Relaxed structures from a DFT study of C on Y's site in Y3Al5O12 (Ia-3d)

They can include metastable forms and reference structures, such as a clean host or a free molecule. Learned potentials proposed many of the starting structures, and made any amorphous part.

A periodic cell (Al40CO96Y23, charge -2, atomic moments summing to 0.6 μB), relaxed in r2SCAN:
160
Lattice="0 0 -12.0104 0 12.0104 0 12.0104 0 0" pbc="T T T"
Al 5.966 0.016 -11.984
Al 9.013 1.482 -12.006
Y 9.024 4.49 -12.007
Al 0.007 5.983 -12.007
Al 6.015 6.005 -12.005
Y 2.996 7.506 -12.001
Y 9.005 10.509 -11.995
Al 11.979 11.972 -11.998
Y 2.856 1.456 -11.95
O 0.588 7.772 -11.684
O 11.35 10.182 -11.659
O 1.734 11.58 -11.653
O 5.371 1.799 -11.594
O 6.621 4.214 -11.633
O 7.773 0.37 -11.39
O 4.244 5.64 -11.415
O 10.219 6.367 -11.412
O 9.562 2.656 -10.808
O 8.376 8.626 -10.802
O 3.623 9.38 -10.817
O 2.466 3.441 -10.744
Y 0.038 2.829 -10.528
Al 6.031 3.005 -10.496
Y 5.975 9.025 -10.502
Al 11.991 8.976 -10.529
O 11.346 0.651 -10.402
O 0.387 5.424 -10.227
O 6.394 6.598 -10.217
O 5.556 11.458 -10.198
O 8.664 4.78 -9.59
O 2.682 7.201 -9.647
O 9.35 10.779 -9.599
C 1.769 1.238 -9.474
O 3.237 1.297 -9.445
O 7.226 2.399 -9.355
O 4.843 3.641 -9.352
O 10.755 8.387 -9.396
O 1.209 9.404 -9.406
Y 7.496 0.003 -9.006
Al 9.036 2.973 -9.013
Al 3.111 3.189 -8.956
Al 1.513 6.042 -9.021
Al 7.526 5.994 -8.999
Y 10.537 6.008 -9.019
Y 4.531 6.073 -8.986
Al 2.961 9.047 -9.012
Al 8.993 9.008 -9.011
Al 10.567 11.984 -9.018
Al 4.399 11.97 -8.936
O 10.858 3.541 -8.661
O 7.191 9.619 -8.651
O 1.386 2.422 -8.575
O 4.798 8.368 -8.637
O 9.373 1.198 -8.4
O 2.665 4.862 -8.359
O 8.638 7.214 -8.398
O 3.443 10.693 -8.323
O 5.594 0.628 -7.788
O 6.393 5.405 -7.775
O 0.374 6.587 -7.798
O 11.529 11.35 -7.718
Y 0.016 9.121 -7.561
Al 0.025 2.972 -7.494
Y 6.04 3.013 -7.479
Al 5.991 9.016 -7.503
O 3.653 2.696 -7.177
O 8.425 3.37 -7.225
O 2.378 8.611 -7.212
O 9.558 9.36 -7.219
O 10.231 5.619 -6.625
O 4.235 6.393 -6.577
O 7.778 11.651 -6.61
O 1.783 0.411 -6.419
O 11.392 1.788 -6.38
O 0.631 4.2 -6.386
O 6.608 7.798 -6.372
O 5.431 10.229 -6.355
Y 2.958 10.557 -6.085
Al 5.995 0.008 -5.995
Al 3.017 1.529 -5.976
Y 9.025 1.486 -6.017
Y 3.03 4.528 -5.955
Al 9.018 4.5 -6.006
Al 0.008 6.014 -6.028
Al 6.021 6.018 -5.991
Al 3.001 7.525 -5.992
Y 9.025 7.512 -6.016
Al 8.997 10.512 -6.01
Al 0.017 12.003 -6.049
O 11.397 7.789 -5.663
O 6.622 1.801 -5.628
O 5.425 4.232 -5.608
O 0.609 10.221 -5.612
O 4.242 0.395 -5.388
O 7.806 5.634 -5.397
O 1.793 6.374 -5.39
O 10.194 11.641 -5.369
O 2.416 2.673 -4.764
O 9.602 3.365 -4.791
O 3.612 8.658 -4.787
O 8.388 9.373 -4.792
Y 0.006 2.98 -4.506
Al 6.01 3.002 -4.485
Y 5.996 9.023 -4.502
Al 12 8.992 -4.524
O 0.322 0.636 -4.193
O 11.64 5.399 -4.239
O 5.648 6.611 -4.204
O 6.362 11.416 -4.2
O 8.611 1.221 -3.596
O 3.381 4.794 -3.587
O 9.368 7.208 -3.611
O 2.623 10.798 -3.578
O 4.79 2.401 -3.358
O 7.214 3.612 -3.351
O 1.205 8.386 -3.387
O 10.773 9.576 -3.389
Y 4.473 0.002 -2.989
Al 7.489 0.004 -2.983
Al 2.993 2.998 -2.979
Al 8.997 2.994 -2.998
Y 1.499 6.009 -3.002
Al 4.512 6.009 -2.992
Y 7.509 6.001 -2.993
Al 10.508 5.993 -3.019
Al 2.997 9.011 -3.017
Al 8.995 9.002 -3.007
Al 1.465 12.005 -3.004
Y 10.487 11.996 -3.02
O 10.777 2.425 -2.646
O 1.203 3.627 -2.638
O 7.213 8.393 -2.625
O 4.794 9.618 -2.625
O 2.603 1.217 -2.41
O 9.376 4.786 -2.4
O 3.375 7.217 -2.411
O 8.602 10.774 -2.407
O 6.36 0.62 -1.766
O 5.637 5.394 -1.78
O 11.637 6.574 -1.798
O 0.303 11.353 -1.84
Y 5.985 2.985 -1.477
Al 11.99 3.02 -1.519
Al 6.005 9.015 -1.493
Y 12.003 9.012 -1.516
O 8.395 2.627 -1.209
O 3.59 3.349 -1.205
O 9.596 8.628 -1.22
O 2.409 9.328 -1.238
O 10.165 0.346 -0.705
O 1.801 5.624 -0.615
O 7.793 6.364 -0.608
O 4.211 11.654 -0.602
O 0.584 1.776 -0.447
O 5.414 7.791 -0.365
O 6.584 10.235 -0.35
O 11.409 4.196 -0.343
Al 3.029 4.508 -0.003
Al 9.002 7.501 0.001
Al 2.995 10.491 -0.038

A periodic cell (Al20CO48Y11, charge +1), relaxed in r2SCAN:
80
Lattice="6.0052 6.0052 -6.0052 6.0052 6.0052 6.0052 6.0052 -6.0052 -6.0052" pbc="T T T"
O 11.598 0.7 -10.29
Al 10.613 0.004 -9.025
O 13.252 2.228 -8.463
O 9.396 1.201 -8.432
Al 11.881 3 -7.422
O 8.437 3.338 -7.246
O 7.768 -0.402 -6.626
O 6.63 -4.205 -6.446
O 11.371 1.726 -6.357
O 12.59 4.201 -6.376
Al 8.948 -1.556 -6.005
Al 11.77 -0.096 -5.988
Y 8.951 1.484 -5.999
Al 9.014 4.492 -6.023
Y 15.038 4.571 -5.956
Al 6.044 6.003 -5.957
O 6.574 1.778 -5.694
O 7.815 5.648 -5.575
O 13.77 6.368 -5.398
O 10.12 -0.433 -5.317
O 14.416 2.642 -4.837
O 9.636 3.361 -4.817
O 8.438 -2.742 -4.729
Y 5.971 -3.1 -4.572
Al 6.01 3.001 -4.531
Y 11.99 2.995 -4.508
O 12.412 0.563 -4.321
O 6.386 -0.595 -4.243
O 11.536 5.464 -4.24
O 8.66 1.215 -3.645
O 15.407 4.806 -3.63
O 4.752 2.391 -3.433
O 7.22 3.437 -3.398
O 13.251 8.394 -3.409
O 8.988 7.078 -3.11
Al 9.174 -2.723 -3.048
Y 4.516 -0.006 -3.029
Al 7.488 0.063 -3.032
Y 10.532 0.098 -2.966
Al 8.958 3.004 -3.025
Al 15.013 3.03 -3.034
Y 13.523 6.023 -3.026
Al 15.033 8.975 -3.032
Al 10.46 5.835 -2.907
O 4.853 -2.454 -2.686
O 10.823 2.343 -2.667
O 13.202 3.64 -2.698
O 2.611 1.215 -2.472
O 8.619 -1.16 -2.42
O 9.47 4.605 -2.286
C 8.058 7.233 -2.226
O 6.36 0.604 -1.802
O 11.591 6.597 -1.801
O 5.546 5.363 -1.694
Y 6.022 3.082 -1.583
Al 12.009 3.013 -1.546
Y 12.097 9.068 -1.528
O 9.667 8.766 -1.259
O 8.364 2.575 -1.211
O 3.529 3.36 -1.244
O 8.032 6.653 -1.076
O 4.227 -0.394 -0.674
O 10.221 0.372 -0.626
O 11.429 4.185 -0.359
Y 2.935 1.44 -0.179
Y 9.023 4.44 -0.076
Al 5.97 0.029 -0.024
Al 8.996 1.484 -0.005
Al 12.018 5.979 -0.022
Al 9.235 7.641 0.029
O 6.667 4.27 0.342
O 5.346 1.81 0.354
O 11.412 10.229 0.353
O 10.197 6.331 0.575
O 9.607 2.649 1.171
Al 6.068 2.994 1.436
O 8.673 4.762 2.394
O 4.862 3.595 2.579
Al 7.512 5.968 2.945
O 6.365 5.395 4.162

A periodic cell (Al20CO48Y11, charge +1), relaxed in HSE06:
80
Lattice="6.0052 6.0052 -6.0052 6.0052 6.0052 6.0052 6.0052 -6.0052 -6.0052" pbc="T T T"
O 11.539 0.724 -10.416
Al 10.551 0.106 -9.187
O 9.418 1.203 -8.422
O 12.979 1.923 -8.349
Al 11.771 3.028 -7.366
O 8.437 3.308 -7.226
O 7.772 -0.406 -6.62
O 6.648 -4.208 -6.429
O 12.599 4.164 -6.363
O 11.344 1.745 -6.237
Al 8.945 -1.569 -6.014
Al 9.002 4.479 -6.011
Y 15.036 4.499 -6.014
Al 6.057 5.983 -6.003
Al 12.011 5.97 -5.977
Y 8.919 1.471 -5.94
Al 11.84 -0.048 -5.715
O 6.58 1.765 -5.673
O 7.797 5.616 -5.582
O 10.148 -0.423 -5.413
O 13.825 6.304 -5.369
O 14.441 2.637 -4.813
O 9.603 3.355 -4.788
O 8.345 -2.664 -4.738
Y 5.982 -3.08 -4.572
Al 6 2.98 -4.512
Y 11.982 3.055 -4.437
O 6.335 -0.607 -4.243
O 12.391 0.58 -4.156
O 11.623 5.374 -4.199
O 8.651 1.155 -3.614
O 9.482 7.319 -3.65
O 15.485 4.774 -3.546
O 4.786 2.325 -3.388
O 7.195 3.422 -3.353
O 13.246 8.388 -3.402
Al 7.503 -0.061 -3.042
Y 4.489 -0.028 -3.01
Al 3.041 2.979 -2.974
Al 8.968 3.054 -3.006
Al 10.412 5.989 -2.997
Y 13.503 5.98 -2.984
Y 10.485 0.04 -2.897
O 4.818 -2.43 -2.678
O 10.803 2.375 -2.633
O 13.252 3.61 -2.647
O 8.614 -1.316 -2.44
O 2.651 1.197 -2.401
O 9.434 4.719 -2.299
O 6.022 5.911 -1.926
O 6.394 0.528 -1.791
O 11.633 6.581 -1.804
C 6.942 6.787 -1.767
Y 6.081 2.808 -1.56
Al 12.025 2.999 -1.522
Y 12.07 9.016 -1.517
O 9.654 8.662 -1.275
O 8.384 2.565 -1.199
O 3.659 3.35 -1.189
O 7.755 6.557 -0.779
O 10.19 0.332 -0.662
O 4.254 -0.424 -0.612
O 11.412 4.17 -0.351
Y 9.05 4.436 -0.107
Al 9.007 1.455 0.01
Al 11.993 5.976 -0.035
Al 9.139 7.596 -0.008
Y 2.985 1.422 0.081
O 6.573 4.278 0.259
O 5.486 1.759 0.355
O 11.387 10.191 0.359
O 10.155 6.322 0.541
O 9.587 2.649 1.177
Al 6.066 3.003 1.448
O 8.631 4.768 2.41
O 4.899 3.692 2.574
Al 3.251 3.02 2.904
Al 8.997 2.982 2.976
Al 7.525 5.974 3.068
O 6.35 5.362 4.217

A periodic cell (Al20CO48Y11, net moment 1 μB), relaxed in HSE06:
80
Lattice="6.0052 6.0052 -6.0052 6.0052 6.0052 6.0052 6.0052 -6.0052 -6.0052" pbc="T T T"
O 11.554 0.706 -10.302
Al 10.597 0.002 -9.023
O 13.319 2.305 -8.46
O 9.375 1.197 -8.433
Al 11.943 2.988 -7.443
O 8.428 3.333 -7.242
O 7.775 -0.401 -6.616
O 6.616 -4.208 -6.439
O 11.379 1.734 -6.367
O 12.577 4.203 -6.355
Al 8.952 -1.558 -5.996
Al 11.799 -0.084 -6.011
Y 8.953 1.479 -6.008
Al 9.009 4.492 -6.03
Al 6.032 6.002 -5.955
Y 15.039 4.56 -5.947
O 6.582 1.779 -5.69
O 7.808 5.649 -5.595
O 13.769 6.371 -5.391
O 10.134 -0.424 -5.334
O 14.413 2.635 -4.831
O 9.628 3.352 -4.827
O 8.42 -2.739 -4.746
Y 5.979 -3.113 -4.55
Al 6.01 2.99 -4.523
Y 11.985 2.989 -4.509
O 12.403 0.56 -4.316
O 6.373 -0.594 -4.232
O 11.534 5.48 -4.228
O 8.66 1.194 -3.643
O 15.39 4.802 -3.627
O 4.755 2.393 -3.411
O 7.22 3.409 -3.386
O 13.229 8.401 -3.399
O 9.083 7.156 -3.097
Al 9.109 -2.843 -2.994
Y 4.509 -0.004 -3.029
Al 7.492 0.038 -3.024
Y 10.51 0.047 -2.982
Al 8.965 2.995 -3.023
Al 15.003 3.021 -3.033
Y 13.505 6.016 -3.025
Al 10.434 5.886 -2.905
O 4.854 -2.456 -2.67
O 10.823 2.318 -2.672
O 13.185 3.633 -2.695
O 2.605 1.21 -2.459
O 8.621 -1.189 -2.422
O 9.501 4.595 -2.297
C 7.92 7.051 -2.344
O 6.357 0.592 -1.802
O 11.614 6.584 -1.791
O 5.506 5.335 -1.692
Y 6.021 3.08 -1.574
Al 11.992 3.008 -1.542
Y 12.063 9.06 -1.519
O 8.371 2.583 -1.206
O 3.515 3.349 -1.238
O 9.716 8.792 -1.198
O 8.031 6.648 -1.042
O 4.217 -0.38 -0.665
O 10.205 0.364 -0.63
O 11.427 4.177 -0.344
Y 2.92 1.448 -0.155
Y 9.024 4.467 -0.103
Al 5.964 0.026 -0.015
Al 8.994 1.487 0.003
Al 12.014 5.979 -0.015
Al 9.181 7.619 -0.01
O 5.349 1.817 0.344
O 6.661 4.262 0.345
O 11.425 10.234 0.374
O 10.195 6.344 0.585
O 9.595 2.666 1.171
Al 6.041 3 1.448
O 8.671 4.77 2.406
O 4.819 3.569 2.59
Al 7.502 5.97 2.95
Al 9.021 2.974 2.975
O 6.347 5.384 4.151

A periodic cell (Al20CO48Y11, charge -1), relaxed in HSE06:
80
Lattice="6.0052 6.0052 -6.0052 6.0052 6.0052 6.0052 6.0052 -6.0052 -6.0052" pbc="T T T"
Al 12.002 -0.002 -11.981
O 11.517 0.686 -10.341
Al 9.007 -2.985 -9.007
Al 10.654 -0.004 -9.007
Al 9.006 2.976 -9.004
O 13.197 2.62 -8.635
O 9.42 1.195 -8.408
Al 11.979 3.035 -7.497
O 8.394 3.316 -7.237
O 7.81 -0.399 -6.589
O 6.591 -4.193 -6.439
O 11.377 1.806 -6.366
O 12.6 4.229 -6.346
Al 8.988 4.483 -6.053
Al 9.026 -1.538 -5.982
Al 6.009 -0.018 -5.977
Al 12.003 -0.005 -6.032
Y 9.023 1.469 -6.024
Y 15.028 4.53 -5.984
O 6.595 1.77 -5.662
O 7.772 5.631 -5.643
O 13.814 6.397 -5.42
O 10.208 -0.393 -5.335
O 8.444 -2.715 -4.783
O 14.4 2.683 -4.77
O 9.571 3.373 -4.805
Y 5.995 -3.117 -4.479
Al 5.973 2.964 -4.511
Y 12.014 2.994 -4.508
O 6.373 -0.606 -4.21
O 12.322 0.656 -4.164
O 11.697 5.401 -4.226
O 8.659 1.168 -3.628
O 15.425 4.802 -3.599
O 4.75 2.384 -3.37
O 7.191 3.379 -3.373
O 9.223 6.977 -3.446
O 13.21 8.372 -3.361
Al 8.908 2.925 -3.062
Y 4.505 -0.002 -3.001
Al 7.495 -0.001 -3.001
Y 10.501 0 -3
C 8.357 5.997 -3.007
Al 10.668 6 -3.003
Y 13.621 6.001 -3
Al 8.908 -2.923 -2.938
O 10.735 2.534 -2.653
O 4.749 -2.389 -2.631
O 13.212 3.631 -2.638
O 9.224 5.018 -2.564
O 8.659 -1.169 -2.374
O 2.614 1.202 -2.412
O 6.372 0.603 -1.792
O 11.694 6.601 -1.778
O 5.511 5.313 -1.667
Al 11.981 3.05 -1.509
Y 5.996 3.113 -1.523
Y 12.012 9.01 -1.492
O 8.444 2.711 -1.216
O 3.56 3.337 -1.216
O 9.571 8.633 -1.198
O 10.207 0.388 -0.666
O 4.223 -0.387 -0.615
O 11.348 4.244 -0.382
O 7.773 6.373 -0.359
Y 2.916 1.458 -0.096
Al 6.01 0.012 -0.026
Al 9.025 1.532 -0.019
Al 8.988 7.522 0.05
Y 8.921 4.541 0.106
O 5.343 1.755 0.385
O 6.591 4.186 0.439
O 11.374 10.198 0.364
O 10.228 6.386 0.618
O 9.565 2.661 1.221
Al 5.974 2.948 1.513
O 8.618 4.796 2.418
O 4.73 3.465 2.657
Al 7.471 6.002 3.005
O 6.316 5.342 4.167

A periodic cell (Al20CO48Y11, charge -2, net moment 1 μB), relaxed in HSE06:
80
Lattice="6.0052 6.0052 -6.0052 6.0052 6.0052 6.0052 6.0052 -6.0052 -6.0052" pbc="T T T"
O 11.43 0.648 -10.362
Al 10.595 -0.017 -9.005
O 13.285 2.666 -8.572
O 9.387 1.195 -8.422
Al 12.002 3.057 -7.48
O 8.424 3.315 -7.244
O 7.815 -0.367 -6.609
O 6.609 -4.228 -6.437
O 11.402 1.813 -6.377
O 12.594 4.246 -6.318
Al 9.02 4.477 -6.056
Al 9.039 -1.498 -6.008
Al 6.02 -0.023 -5.978
Y 9.024 1.487 -6.013
Y 15.03 4.527 -5.961
Al 5.993 5.98 -5.983
O 6.605 1.787 -5.678
O 7.768 5.582 -5.664
O 10.221 -0.359 -5.36
O 13.803 6.374 -5.37
O 8.465 -2.626 -4.776
O 14.411 2.665 -4.789
O 9.627 3.378 -4.813
Y 6.075 -3.193 -4.465
Al 5.999 2.974 -4.51
Y 12.005 2.988 -4.497
O 6.397 -0.543 -4.196
O 12.353 0.64 -4.191
O 11.61 5.429 -4.199
C 8.025 6.864 -3.68
O 8.672 1.224 -3.64
O 15.378 4.791 -3.593
O 9.287 7.085 -3.564
O 4.763 2.392 -3.378
O 7.21 3.418 -3.374
O 13.198 8.388 -3.363
Y 4.512 -0.01 -3.024
Al 7.508 0.076 -2.992
Y 10.52 0.07 -2.995
Al 8.962 3.024 -2.998
Al 15.009 3.015 -3.01
Y 13.534 6.018 -2.997
Al 8.97 -2.788 -2.943
Al 10.502 5.844 -2.907
O 4.796 -2.411 -2.648
O 10.806 2.375 -2.641
O 13.195 3.632 -2.646
O 8.67 -1.096 -2.356
O 2.616 1.208 -2.423
O 9.48 4.645 -2.283
O 6.358 0.607 -1.776
O 11.631 6.576 -1.782
O 5.523 5.327 -1.698
Al 11.987 3.026 -1.498
Y 6.02 3.098 -1.531
Y 12.011 9.011 -1.503
O 8.374 2.595 -1.194
O 3.549 3.345 -1.222
O 9.604 8.662 -1.214
O 10.199 0.366 -0.652
O 4.221 -0.369 -0.626
O 7.79 6.373 -0.416
O 11.461 4.189 -0.291
Y 2.904 1.474 -0.09
Al 5.984 0.027 0.006
Al 9.018 1.502 0.021
Y 8.975 4.521 -0.049
Al 6.027 6.005 -0.048
Al 9.003 7.514 0.012
O 5.358 1.787 0.369
O 6.603 4.199 0.407
O 11.377 10.191 0.362
O 10.241 6.382 0.6
O 9.567 2.672 1.207
Al 5.981 2.978 1.499
O 8.644 4.793 2.428
O 4.757 3.544 2.646
Al 9.02 2.987 2.983
Al 7.487 5.99 2.992
O 6.323 5.347 4.162

A periodic cell (Al20CO48Y11, charge -3), relaxed in HSE06:
80
Lattice="6.0052 6.0052 -6.0052 6.0052 6.0052 6.0052 6.0052 -6.0052 -6.0052" pbc="T T T"
O 11.371 0.639 -10.39
Al 8.996 -3.006 -8.996
Al 10.588 -0.026 -9.007
O 13.304 2.638 -8.558
O 9.386 1.192 -8.417
Al 12.014 3.046 -7.486
O 8.432 3.32 -7.24
O 7.813 -0.353 -6.627
O 6.589 -4.241 -6.47
O 11.408 1.812 -6.378
O 12.595 4.24 -6.318
Al 9.044 -1.479 -6.029
Al 6.012 -0.025 -5.983
Y 9.024 1.495 -6.013
Al 9.019 4.486 -6.049
Y 15.028 4.521 -5.973
Al 5.994 5.985 -5.986
O 6.61 1.787 -5.68
O 7.758 5.567 -5.637
O 10.228 -0.346 -5.375
O 13.809 6.365 -5.37
O 8.455 -2.537 -4.771
O 14.408 2.667 -4.792
O 9.624 3.375 -4.812
Y 6.15 -3.235 -4.467
Al 6.002 2.97 -4.507
Y 11.997 2.994 -4.494
O 6.391 -0.53 -4.198
O 12.349 0.636 -4.187
O 11.594 5.444 -4.199
C 7.886 6.906 -3.721
O 8.675 1.204 -3.637
O 15.369 4.778 -3.579
O 9.34 7.224 -3.627
O 4.764 2.392 -3.377
O 7.214 3.389 -3.369
O 13.209 8.385 -3.355
Al 3.029 -3.022 -3.025
Al 9.005 -2.878 -2.976
Y 4.508 -0.012 -3.002
Al 7.52 0.041 -2.992
Y 10.516 0.042 -3
Al 8.972 3.03 -2.992
Y 13.513 6.009 -3
Al 10.424 5.935 -2.948
O 4.806 -2.421 -2.644
O 10.796 2.373 -2.647
O 13.185 3.629 -2.647
O 8.677 -1.14 -2.358
O 2.616 1.21 -2.44
O 9.51 4.652 -2.285
O 6.373 0.584 -1.774
O 11.613 6.587 -1.79
O 5.5 5.314 -1.689
Al 11.973 3.028 -1.503
Y 6.01 3.089 -1.527
Y 12.012 9.007 -1.502
O 8.384 2.595 -1.195
O 3.543 3.339 -1.21
O 9.627 8.651 -1.203
O 10.193 0.359 -0.672
O 4.223 -0.37 -0.614
O 7.795 6.369 -0.386
O 11.471 4.192 -0.295
Y 8.998 4.521 -0.058
Al 5.98 0.027 0.013
Al 9.023 1.496 0.022
Al 6.032 6.002 -0.049
Al 9.007 7.512 0.018
Y 2.874 1.49 0.057
O 5.409 1.795 0.363
O 6.615 4.204 0.403
O 11.373 10.185 0.365
O 10.246 6.385 0.605
O 9.55 2.672 1.204
Al 6.007 2.983 1.499
O 8.643 4.789 2.441
O 4.789 3.574 2.64
Al 7.49 5.996 2.999
O 6.331 5.344 4.17

A periodic cell (Al20CO48Y11, charge +1), relaxed in DD-RSH-CAM:
80
Lattice="6.0052 6.0052 -6.0052 6.0052 6.0052 6.0052 6.0052 -6.0052 -6.0052" pbc="T T T"
O 11.543 0.706 -10.414
Al 10.554 0.109 -9.184
O 9.416 1.208 -8.45
O 12.952 1.92 -8.323
Al 11.765 3.024 -7.357
O 8.453 3.302 -7.218
O 7.771 -0.402 -6.602
O 6.636 -4.206 -6.428
O 12.577 4.165 -6.357
O 11.341 1.75 -6.222
Al 8.941 -1.57 -6.015
Al 9.004 4.478 -6.012
Y 15.042 4.496 -6.012
Al 6.063 5.981 -6.002
Al 12.01 5.971 -5.977
Y 8.914 1.473 -5.927
Al 11.83 -0.057 -5.707
O 6.561 1.765 -5.677
O 7.801 5.619 -5.606
O 10.142 -0.426 -5.434
O 13.831 6.3 -5.383
O 14.457 2.642 -4.82
O 9.587 3.356 -4.787
O 8.359 -2.664 -4.739
Y 5.973 -3.091 -4.575
Al 5.996 2.976 -4.515
Y 11.972 3.063 -4.438
O 6.329 -0.593 -4.242
O 12.388 0.556 -4.155
O 11.634 5.389 -4.197
O 8.656 1.145 -3.61
O 9.497 7.321 -3.64
O 15.487 4.78 -3.527
O 4.788 2.341 -3.38
O 7.198 3.39 -3.358
O 13.25 8.41 -3.397
Al 7.503 -0.065 -3.045
Y 4.489 -0.029 -3.004
Al 3.041 2.977 -2.972
Al 8.969 3.058 -3.012
Al 10.422 5.991 -2.999
Y 13.509 5.982 -2.98
Y 10.49 0.049 -2.887
O 4.822 -2.442 -2.674
O 13.245 3.599 -2.653
O 10.807 2.383 -2.636
O 8.623 -1.31 -2.456
O 2.65 1.195 -2.422
O 9.436 4.722 -2.318
O 6.021 5.934 -1.918
O 6.395 0.514 -1.798
O 11.639 6.563 -1.806
C 6.926 6.798 -1.745
Y 6.091 2.792 -1.557
Al 12.026 2.996 -1.523
Y 12.077 9.023 -1.515
O 9.643 8.666 -1.28
O 8.397 2.567 -1.201
O 3.629 3.338 -1.185
O 7.741 6.561 -0.779
O 10.183 0.329 -0.654
O 4.25 -0.416 -0.594
O 11.424 4.165 -0.35
Y 9.066 4.433 -0.121
Al 9.008 1.456 0.008
Al 11.99 5.975 -0.036
Al 9.126 7.6 -0.021
Y 2.985 1.428 0.085
O 6.56 4.274 0.258
O 5.51 1.763 0.354
O 11.402 10.188 0.357
O 10.141 6.325 0.515
O 9.579 2.654 1.167
Al 6.071 3.005 1.45
O 8.638 4.77 2.433
O 4.907 3.684 2.575
Al 3.268 3.025 2.896
Al 9 2.986 2.976
Al 7.525 5.972 3.066
O 6.351 5.377 4.218

A periodic cell (Al20CO48Y11, net moment 1 μB), relaxed in DD-RSH-CAM:
80
Lattice="6.0052 6.0052 -6.0052 6.0052 6.0052 6.0052 6.0052 -6.0052 -6.0052" pbc="T T T"
O 11.554 0.688 -10.297
Al 10.586 0.001 -9.022
O 13.336 2.307 -8.452
O 9.366 1.194 -8.449
Al 11.955 2.976 -7.439
O 8.447 3.329 -7.244
O 7.771 -0.395 -6.594
O 6.6 -4.209 -6.438
O 11.392 1.728 -6.363
O 12.56 4.195 -6.348
Al 8.944 -1.558 -5.994
Al 11.774 -0.094 -6.004
Y 8.946 1.486 -6
Al 9.014 4.49 -6.035
Y 15.047 4.559 -5.937
Al 6.033 5.997 -5.949
O 6.567 1.787 -5.697
O 7.807 5.646 -5.626
O 13.776 6.366 -5.404
O 10.12 -0.423 -5.34
O 8.429 -2.745 -4.751
O 14.434 2.639 -4.829
O 9.614 3.35 -4.83
Y 5.965 -3.124 -4.549
Al 6.009 2.99 -4.523
Y 11.979 2.987 -4.511
O 12.393 0.544 -4.31
O 6.368 -0.573 -4.232
O 11.531 5.505 -4.223
O 8.66 1.193 -3.628
O 15.379 4.805 -3.612
O 4.759 2.41 -3.405
O 7.218 3.387 -3.384
O 13.229 8.418 -3.397
O 9.093 7.169 -3.07
Al 9.116 -2.84 -2.998
Y 4.51 -0.002 -3.031
Al 7.491 0.034 -3.026
Y 10.506 0.053 -2.973
Al 8.961 2.996 -3.025
Al 15.003 3.022 -3.034
Y 13.497 6.02 -3.027
Al 10.431 5.892 -2.902
O 4.87 -2.481 -2.668
O 10.826 2.325 -2.676
O 13.178 3.619 -2.7
O 2.605 1.204 -2.474
O 8.623 -1.19 -2.446
O 9.498 4.599 -2.315
C 7.944 7.074 -2.327
O 6.357 0.57 -1.805
O 11.616 6.559 -1.787
O 5.491 5.346 -1.69
Y 6.022 3.084 -1.571
Al 11.989 3.005 -1.543
Y 12.066 9.073 -1.523
O 8.383 2.585 -1.206
O 3.491 3.35 -1.237
O 9.722 8.81 -1.188
O 8.064 6.669 -1.044
O 4.214 -0.372 -0.651
O 10.2 0.359 -0.621
O 11.436 4.168 -0.339
Y 2.909 1.451 -0.175
Y 9.032 4.462 -0.116
Al 5.964 0.027 -0.017
Al 8.994 1.487 0
Al 12.012 5.979 -0.012
Al 9.193 7.629 -0.013
O 5.377 1.823 0.331
O 6.642 4.263 0.344
O 11.443 10.235 0.374
O 10.193 6.345 0.573
O 9.582 2.666 1.166
Al 6.043 2.998 1.448
O 8.677 4.772 2.421
O 4.821 3.549 2.586
Al 7.501 5.965 2.947
Al 9.023 2.972 2.972
O 6.343 5.388 4.143

A periodic cell (Al20CO48Y11, charge -1), relaxed in DD-RSH-CAM:
80
Lattice="6.0052 6.0052 -6.0052 6.0052 6.0052 6.0052 6.0052 -6.0052 -6.0052" pbc="T T T"
Al 12.001 -0.006 -11.982
O 11.517 0.668 -10.338
Al 9.008 -2.986 -9.006
Al 10.646 -0.004 -9.006
Al 9.008 2.978 -9.005
O 13.196 2.651 -8.641
O 9.414 1.193 -8.423
Al 11.978 3.04 -7.498
O 8.411 3.313 -7.239
O 7.818 -0.392 -6.572
O 6.575 -4.192 -6.437
O 11.389 1.812 -6.365
O 12.584 4.226 -6.342
Al 8.984 4.483 -6.055
Al 9.027 -1.537 -5.982
Al 6.011 -0.017 -5.975
Al 12.001 0 -6.032
Y 9.029 1.471 -6.027
Y 15.033 4.528 -5.981
O 6.579 1.773 -5.666
O 7.766 5.633 -5.679
O 13.823 6.391 -5.435
O 10.205 -0.389 -5.344
O 8.457 -2.715 -4.785
O 14.417 2.685 -4.768
O 9.548 3.37 -4.809
Y 5.988 -3.126 -4.478
Al 5.973 2.959 -4.511
Y 12.019 2.992 -4.508
O 6.37 -0.581 -4.207
O 12.314 0.652 -4.155
O 11.703 5.418 -4.222
O 8.664 1.162 -3.611
O 15.419 4.805 -3.585
O 4.75 2.396 -3.368
O 7.19 3.348 -3.368
O 9.229 6.963 -3.441
O 13.208 8.385 -3.359
Al 8.906 2.906 -3.063
Y 4.504 -0.003 -3
Al 7.496 -0.001 -3.001
Y 10.504 0 -3
C 8.39 5.998 -3.003
Al 10.673 6 -3.001
Y 13.618 6.002 -3
Al 8.905 -2.907 -2.937
O 10.738 2.554 -2.656
O 4.751 -2.403 -2.635
O 13.209 3.619 -2.642
O 9.23 5.033 -2.564
O 8.665 -1.165 -2.392
O 2.613 1.196 -2.421
O 6.37 0.577 -1.794
O 11.701 6.585 -1.78
O 5.512 5.33 -1.669
Y 5.988 3.12 -1.525
Al 11.98 3.052 -1.509
Y 12.018 9.013 -1.494
O 8.456 2.71 -1.215
O 3.546 3.337 -1.215
O 9.548 8.634 -1.194
O 10.204 0.383 -0.656
O 4.218 -0.383 -0.598
O 11.375 4.238 -0.37
O 7.766 6.371 -0.325
Y 2.909 1.461 -0.105
Al 6.012 0.011 -0.027
Al 9.026 1.531 -0.02
Y 8.913 4.539 0.108
Al 8.983 7.521 0.052
O 5.37 1.761 0.374
O 6.574 4.185 0.436
O 11.388 10.193 0.363
O 10.223 6.383 0.601
O 9.55 2.662 1.219
Al 5.974 2.947 1.513
O 8.618 4.802 2.425
O 4.732 3.445 2.66
Al 7.466 6.002 3.004
O 6.308 5.346 4.157
